Relaxed structures: MnTe2

The outermost plane of Mn on both faces of a (001) film of MnTe2 was replaced by Ti, Cr or Sn. The film has 18 atoms in its cell. They relaxed, at the in-plane lattice that an earlier step gave it.

A (001) film of MnTe2, about 8 Å thick, spin-polarized, relaxed in PBE:
18
Lattice="7.7196 0 0 0 7.7196 0 0 0 18.5425" pbc="T T F"
Te 2.062 0 6.525
Te 5.658 0 6.525
Te 2.09 3.86 6.585
Te 5.629 3.86 6.585
Mn 3.86 1.85 6.859
Mn 3.86 5.869 6.859
Te 0 1.994 9.052
Te 0 5.725 9.052
Mn 1.93 3.86 9.271
Mn 5.79 3.86 9.271
Te 3.86 1.994 9.491
Te 3.86 5.725 9.491
Mn 0 1.85 11.684
Mn 0 5.869 11.684
Te 1.798 0 12.018
Te 5.922 0 12.018
Te 1.769 3.86 11.957
Te 5.95 3.86 11.957

A (001) film of MnTe2, about 8 Å thick, with Ti for the outermost Mn, spin-polarized, relaxed in PBE:
18
Lattice="7.7196 0 0 0 7.7196 0 0 0 18.4925" pbc="T T F"
Te 1.986 0 6.331
Te 5.733 0 6.331
Te 2.023 3.86 6.505
Te 5.697 3.86 6.505
Ti 3.86 1.816 6.991
Ti 3.86 5.904 6.991
Te 0 1.989 8.859
Te 0 5.731 8.859
Mn 1.93 3.86 9.246
Mn 5.79 3.86 9.246
Te 3.86 1.989 9.634
Te 3.86 5.731 9.634
Ti 0 1.816 11.501
Ti 0 5.904 11.501
Te 1.837 3.86 11.988
Te 5.883 3.86 11.988
Te 1.874 0 12.162
Te 5.846 0 12.162

A (001) film of MnTe2, about 8 Å thick, with Cr for the outermost Mn, spin-polarized, relaxed in PBE:
18
Lattice="7.7196 0 0 0 7.7196 0 0 0 18.4925" pbc="T T F"
Te 1.958 0 6.356
Te 5.761 0 6.356
Te 2.156 3.86 6.576
Te 5.563 3.86 6.576
Cr 3.86 1.703 6.836
Cr 3.86 6.017 6.836
Te 0 2.003 9.061
Te 0 5.716 9.061
Mn 1.93 3.86 9.246
Mn 5.79 3.86 9.246
Te 3.86 2.003 9.431
Te 3.86 5.716 9.431
Cr 0 1.703 11.657
Cr 0 6.017 11.657
Te 1.703 3.86 11.916
Te 6.016 3.86 11.916
Te 1.902 0 12.136
Te 5.818 0 12.136

A (001) film of MnTe2, about 8 Å thick, with Sn for the outermost Mn, spin-polarized, relaxed in PBE:
18
Lattice="7.7196 0 0 0 7.7196 0 0 0 18.4925" pbc="T T F"
Te 1.753 0 5.602
Te 5.967 0 5.602
Sn 3.86 1.765 6.536
Sn 3.86 5.954 6.536
Te 1.753 3.86 6.573
Te 5.966 3.86 6.573
Te 0 1.929 9.084
Te 0 5.791 9.084
Mn 1.93 3.86 9.246
Mn 5.79 3.86 9.246
Te 3.86 1.929 9.408
Te 3.86 5.791 9.408
Te 2.106 3.86 11.919
Te 5.613 3.86 11.919
Sn 0 1.765 11.957
Sn 0 5.954 11.957
Te 2.107 0 12.891
Te 5.613 0 12.891
